Relaxed structures: MgScZn3

One point defect at a time was put into MgScZn3: Sc vacancy; Zn vacancy (9-fold site). The perfect cell has 40 atoms. Its lattice was held, and the atoms relaxed.

MgScZn3 (P21/m), relaxed in r2SCAN:
{"group": "P2_1/m", "cell": {"a": 3.172, "b": 4.342, "c": 12.701, "beta": 97.17}, "sites": [["Mg", "2e", 0.2148, 0.75, 0.4298], ["Sc", "2e", 0.0737, 0.25, 0.1476], ["Zn", "2e", 0.3275, 0.75, 0.655], ["Zn", "2e", 0.3782, 0.25, 0.7561], ["Zn", "2e", 0.4761, 0.25, 0.9519]]}

MgScZn3 (P21/m), relaxed in PBEsol:
{"group": "P2_1/m", "cell": {"a": 3.131, "b": 4.327, "c": 12.662, "beta": 97.1}, "sites": [["Mg", "2e", 0.2149, 0.75, 0.43], ["Sc", "2e", 0.0735, 0.25, 0.1471], ["Zn", "2e", 0.3279, 0.75, 0.6556], ["Zn", "2e", 0.3784, 0.25, 0.7566], ["Zn", "2e", 0.4761, 0.25, 0.952]]}

A neutral Sc vacancy in MgScZn3 (P21/m), 40-atom cell, relaxed in r2SCAN:
39
Lattice="-6.3441 0 4.3421 -6.3441 0 -4.3421 -1.586 -12.6019 4.3421" pbc="T T T"
Sc -6.348 -1.669 -3.254
Mg -6.339 -5.516 -1.086
Zn -7.774 -3.069 -1.086
Zn -4.954 -3.048 -1.086
Zn -8.088 -0.592 -1.086
Zn -4.603 -0.607 -1.086
Zn -9.658 -11.986 1.098
Zn -6.207 -11.993 1.07
Zn -9.611 -9.529 1.097
Zn -6.259 -9.547 1.087
Mg -7.931 -7.258 1.074
Mg -11.09 -7.136 1.064
Mg -4.746 -7.136 1.107
Zn -7.763 -4.361 1.084
Zn -1.419 -4.361 1.087
Zn -11.281 -4.323 1.087
Zn -4.937 -4.323 1.084
Sc -9.517 -2.016 1.09
Sc -3.173 -2.016 1.081
Sc -6.348 -1.669 1.083
Sc -7.987 -10.777 3.257
Sc -4.755 -10.732 3.257
Zn -12.503 -8.374 3.257
Zn -9.59 -8.253 3.257
Zn -6.308 -8.293 3.257
Zn -3.235 -8.22 3.257
Mg -6.36 -5.52 3.257
Mg -9.522 -5.262 3.257
Mg -3.164 -5.298 3.257
Zn -7.739 -3.059 3.257
Zn -4.918 -3.064 3.257
Zn -8.083 -0.61 3.257
Zn -4.616 -0.592 3.257
Zn -9.658 -11.986 5.415
Zn -6.207 -11.993 5.443
Zn -9.611 -9.529 5.416
Zn -6.259 -9.547 5.426
Mg -7.931 -7.258 5.439
Sc -7.891 -10.768 7.599

A neutral Sc vacancy in MgScZn3 (P21/m), 40-atom cell, relaxed in PBEsol:
39
Lattice="-6.2613 0 4.3271 -6.2613 0 -4.3271 -1.5653 -12.5644 4.3271" pbc="T T T"
Sc -6.266 -1.679 -3.242
Mg -6.256 -5.496 -1.082
Zn -7.693 -3.053 -1.082
Zn -4.879 -3.035 -1.082
Zn -7.976 -0.589 -1.082
Zn -4.556 -0.603 -1.082
Zn -9.509 -11.954 1.089
Zn -6.151 -11.96 1.071
Zn -9.467 -9.506 1.089
Zn -6.197 -9.524 1.088
Mg -7.826 -7.223 1.063
Mg -10.945 -7.118 1.06
Mg -4.683 -7.118 1.103
Zn -11.117 -4.308 1.082
Zn -7.677 -4.34 1.08
Zn -4.856 -4.308 1.081
Zn -1.416 -4.34 1.083
Sc -9.394 -1.991 1.09
Sc -3.133 -1.991 1.074
Sc -6.266 -1.679 1.079
Sc -7.89 -10.756 3.245
Sc -4.694 -10.707 3.245
Zn -12.33 -8.352 3.245
Zn -6.244 -8.272 3.245
Zn -9.448 -8.232 3.245
Zn -3.188 -8.205 3.245
Mg -6.275 -5.5 3.245
Mg -9.398 -5.254 3.245
Mg -3.125 -5.292 3.245
Zn -7.648 -3.044 3.245
Zn -4.835 -3.047 3.245
Zn -7.965 -0.604 3.245
Zn -4.568 -0.587 3.245
Zn -9.509 -11.954 5.401
Zn -6.151 -11.96 5.419
Zn -9.467 -9.506 5.402
Zn -6.197 -9.524 5.402
Mg -7.826 -7.223 5.428
Sc -7.782 -10.741 7.572

A neutral Zn vacancy (9-fold site) in MgScZn3 (P21/m), 40-atom cell, relaxed in r2SCAN:
39
Lattice="-6.3441 0 4.3421 -6.3441 0 -4.3421 -1.586 -12.6019 4.3421" pbc="T T T"
Sc -6.349 -2.028 -3.259
Mg -6.331 -5.305 -1.086
Zn -8.099 -3.085 -1.086
Zn -4.597 -3.036 -1.086
Zn -7.775 -0.614 -1.086
Zn -4.993 -0.592 -1.086
Zn -9.34 -11.986 1.099
Zn -6.542 -11.984 1.087
Zn -9.695 -9.529 1.104
Zn -6.186 -9.522 1.086
Mg -7.916 -7.318 1.087
Mg -11.106 -7.121 1.116
Mg -4.762 -7.121 1.055
Zn -8.083 -4.391 1.095
Zn -1.739 -4.391 1.076
Zn -10.925 -4.326 1.098
Zn -4.581 -4.326 1.073
Sc -6.349 -2.028 1.088
Sc -9.518 -1.693 1.098
Sc -3.174 -1.693 1.073
Sc -11.127 -10.864 3.257
Sc -4.783 -10.94 3.257
Sc -7.945 -10.507 3.257
Zn -3.347 -8.319 3.257
Zn -12.588 -8.215 3.257
Zn -6.138 -8.226 3.257
Mg -9.503 -5.492 3.257
Mg -3.162 -5.538 3.257
Mg -6.353 -5.306 3.257
Zn -8.104 -3.057 3.257
Zn -4.585 -3.071 3.257
Zn -7.73 -0.603 3.257
Zn -4.934 -0.61 3.257
Zn -9.34 -11.986 5.414
Zn -6.542 -11.984 5.426
Zn -9.695 -9.529 5.41
Zn -6.186 -9.522 5.427
Mg -7.916 -7.318 5.426
Sc -7.933 -10.597 7.599

A neutral Zn vacancy (9-fold site) in MgScZn3 (P21/m), 40-atom cell, relaxed in PBEsol:
39
Lattice="-6.2613 0 4.3271 -6.2613 0 -4.3271 -1.5653 -12.5644 4.3271" pbc="T T T"
Sc -6.266 -1.995 -3.249
Mg -6.256 -5.301 -1.082
Zn -7.975 -3.069 -1.082
Zn -4.559 -3.025 -1.082
Zn -7.708 -0.606 -1.082
Zn -4.903 -0.587 -1.082
Mg -4.696 -7.113 1.021
Zn -9.244 -11.952 1.096
Zn -6.428 -11.951 1.083
Zn -9.547 -9.502 1.102
Zn -6.126 -9.498 1.081
Mg -7.82 -7.287 1.128
Mg -10.957 -7.113 1.142
Zn -7.957 -4.367 1.091
Zn -1.696 -4.367 1.072
Zn -10.806 -4.313 1.094
Zn -4.545 -4.313 1.07
Sc -6.266 -1.995 1.086
Sc -9.394 -1.707 1.099
Sc -3.133 -1.707 1.065
Sc -4.721 -10.89 3.245
Sc -10.978 -10.802 3.245
Sc -7.838 -10.498 3.245
Zn -3.262 -8.292 3.245
Zn -12.5 -8.198 3.245
Zn -6.036 -8.211 3.245
Mg -9.379 -5.46 3.245
Mg -3.12 -5.525 3.245
Mg -6.262 -5.306 3.245
Zn -4.541 -3.06 3.245
Zn -7.976 -3.044 3.245
Zn -7.652 -0.598 3.245
Zn -4.829 -0.606 3.245
Zn -9.244 -11.952 5.395
Zn -6.428 -11.951 5.408
Zn -9.547 -9.502 5.389
Zn -6.126 -9.498 5.409
Mg -7.82 -7.287 5.363
Sc -7.827 -10.602 7.572
